Relaxed structures: PdCuSn4

One point defect at a time was put into PdCuSn4: Pd-on-Cu antisite; Pd vacancy; Sn-on-Pd antisite. The perfect cell has 24 atoms. Its lattice was held, and the atoms relaxed.

PdCuSn4 (Fmmm), relaxed in r2SCAN:
{"group": "Fmmm", "cell": {"a": 9.355, "b": 9.355, "c": 11.671}, "sites": [["Cu", "8e", 0.25, 0.25, 0], ["Pd", "8f", 0.25, 0.25, 0.25], ["Sn", "16m", 0, 0.1615, 0.3703], ["Sn", "16n", 0.1619, 0, 0.1298]]}

A neutral Pd-on-Cu antisite in PdCuSn4 (Fmmm), 24-atom cell, relaxed in r2SCAN:
{"group": "C2/m", "cell": {"a": 9.355, "b": 11.671, "c": 9.355, "beta": 90.0}, "sites": [["Cu", "2b", 0, 0.5, 0], ["Cu", "2c", 0, 0, 0.5], ["Cu", "2d", 0, 0.5, 0.5], ["Pd", "2a", 0, 0, 0], ["Pd", "4g", 0, 0.2628, 0], ["Pd", "4h", 0, 0.264, 0.5], ["Sn", "8j", 0.0854, 0.1317, 0.2511], ["Sn", "8j", 0.0921, 0.3719, 0.7507], ["Sn", "8j", 0.2439, 0.1297, 0.5877], ["Sn", "8j", 0.246, 0.1303, 0.9101]]}

A neutral Pd-on-Cu antisite in PdCuSn4 (Fmmm), 24-atom cell, relaxed in PBEsol:
{"group": "C2/m", "cell": {"a": 9.286, "b": 11.593, "c": 9.286, "beta": 90.0}, "sites": [["Cu", "2b", 0, 0.5, 0], ["Cu", "2c", 0, 0, 0.5], ["Cu", "2d", 0, 0.5, 0.5], ["Pd", "2a", 0, 0, 0], ["Pd", "4g", 0, 0.2606, 0], ["Pd", "4h", 0, 0.2619, 0.5], ["Sn", "8j", 0.0855, 0.1318, 0.2511], ["Sn", "8j", 0.0912, 0.3715, 0.7507], ["Sn", "8j", 0.2447, 0.1298, 0.5874], ["Sn", "8j", 0.2467, 0.1304, 0.9107]]}

A neutral Pd vacancy in PdCuSn4 (Fmmm), 24-atom cell, relaxed in r2SCAN:
{"group": "C222", "cell": {"a": 9.355, "b": 11.671, "c": 9.355}, "sites": [["Cu", "4g", 0, 0.2612, 0], ["Cu", "4h", 0, 0.2455, 0.5], ["Pd", "2b", 0, 0.5, 0], ["Pd", "2c", 0, 0.5, 0.5], ["Pd", "2d", 0, 0, 0.5], ["Sn", "8l", 0.0834, 0.1178, 0.2393], ["Sn", "8l", 0.0866, 0.3795, 0.2522], ["Sn", "8l", 0.2346, 0.1174, 0.9179], ["Sn", "8l", 0.2494, 0.1205, 0.5889]]}

A neutral Pd vacancy in PdCuSn4 (Fmmm), 24-atom cell, relaxed in PBEsol:
{"group": "C222", "cell": {"a": 9.286, "b": 11.593, "c": 9.286}, "sites": [["Cu", "4g", 0, 0.2615, 0], ["Cu", "4h", 0, 0.2458, 0.5], ["Pd", "2b", 0, 0.5, 0], ["Pd", "2c", 0, 0.5, 0.5], ["Pd", "2d", 0, 0, 0.5], ["Sn", "8l", 0.0831, 0.1174, 0.2395], ["Sn", "8l", 0.0868, 0.3796, 0.2521], ["Sn", "8l", 0.2354, 0.1173, 0.9182], ["Sn", "8l", 0.2494, 0.1202, 0.5887]]}

A neutral Sn-on-Pd antisite in PdCuSn4 (Fmmm), 24-atom cell, relaxed in r2SCAN:
{"group": "C222", "cell": {"a": 9.355, "b": 11.671, "c": 9.355}, "sites": [["Cu", "4g", 0, 0.254, 0], ["Cu", "4h", 0, 0.2624, 0.5], ["Pd", "2b", 0, 0.5, 0], ["Pd", "2c", 0, 0.5, 0.5], ["Pd", "2d", 0, 0, 0.5], ["Sn", "2a", 0, 0, 0], ["Sn", "8l", 0.0848, 0.1336, 0.2665], ["Sn", "8l", 0.0969, 0.386, 0.2521], ["Sn", "8l", 0.2356, 0.3739, 0.9046], ["Sn", "8l", 0.2478, 0.1208, 0.5868]]}

A neutral Sn-on-Pd antisite in PdCuSn4 (Fmmm), 24-atom cell, relaxed in PBEsol:
{"group": "C222", "cell": {"a": 9.286, "b": 11.593, "c": 9.286}, "sites": [["Cu", "4g", 0, 0.2525, 0], ["Cu", "4h", 0, 0.2611, 0.5], ["Pd", "2b", 0, 0.5, 0], ["Pd", "2c", 0, 0.5, 0.5], ["Pd", "2d", 0, 0, 0.5], ["Sn", "2a", 0, 0, 0], ["Sn", "8l", 0.0851, 0.1323, 0.2656], ["Sn", "8l", 0.0956, 0.3857, 0.2516], ["Sn", "8l", 0.2357, 0.3744, 0.9056], ["Sn", "8l", 0.2484, 0.1205, 0.587]]}
